Relaxed structures: Al3ScN4

A uniaxial stress strained Al3ScN4 along [110]. Positive strain is tensile. The atoms and the rest of the lattice relaxed, so that the only stress is the imposed one.

Al3ScN4 (P-43m), -1.6% uniaxial strain along [110], relaxed in PBE (Quantum ESPRESSO):
{"group": "Cmm2", "cell": {"a": 6.305, "b": 6.403, "c": 4.575}, "sites": [["Al", "2b", 0, 0.5, 0.9997], ["Al", "4c", 0.25, 0.25, 0.4993], ["N", "4d", 0.2382, 0.5, 0.2637], ["N", "4e", 0, 0.2636, 0.7385], ["Sc", "2a", 0, 0, 0.9971]]}

Al3ScN4 (P-43m), -0.8% uniaxial strain along [110], relaxed in PBE (Quantum ESPRESSO):
{"group": "Cmm2", "cell": {"a": 6.357, "b": 6.405, "c": 4.554}, "sites": [["Al", "2b", 0, 0.5, 0.9999], ["Al", "4c", 0.25, 0.25, 0.4997], ["N", "4d", 0.2378, 0.5, 0.2632], ["N", "4e", 0, 0.2631, 0.7379], ["Sc", "2a", 0, 0, 0.9985]]}

Al3ScN4 (P-43m), +0.8% uniaxial strain along [110], relaxed in PBE (Quantum ESPRESSO):
{"group": "Cmm2", "cell": {"a": 6.411, "b": 6.459, "c": 4.508}, "sites": [["Al", "2b", 0, 0.5, 0.9999], ["Al", "4c", 0.25, 0.25, 0.4997], ["N", "4d", 0.2379, 0.5, 0.2632], ["N", "4e", 0, 0.263, 0.7379], ["Sc", "2a", 0, 0, 0.9985]]}

Al3ScN4 (P-43m), +1.6% uniaxial strain along [110], relaxed in PBE (Quantum ESPRESSO):
{"group": "Cmm2", "cell": {"a": 6.414, "b": 6.51, "c": 4.484}, "sites": [["Al", "2b", 0, 0.5, 0.9998], ["Al", "4c", 0.25, 0.25, 0.4994], ["N", "4d", 0.2384, 0.5, 0.2637], ["N", "4e", 0, 0.2634, 0.7385], ["Sc", "2a", 0, 0, 0.997]]}

Al3ScN4 (P-43m), +1.6% uniaxial strain along [110], other dimensions held, relaxed in PBE (Quantum ESPRESSO):
{"group": "Cmm2", "cell": {"a": 6.408, "b": 6.51, "c": 4.531}, "sites": [["Al", "2b", 0, 0.5, 0.9997], ["Al", "4c", 0.25, 0.25, 0.4994], ["N", "4d", 0.2385, 0.5, 0.2636], ["N", "4e", 0, 0.2633, 0.7387], ["Sc", "2a", 0, 0, 0.997]]}
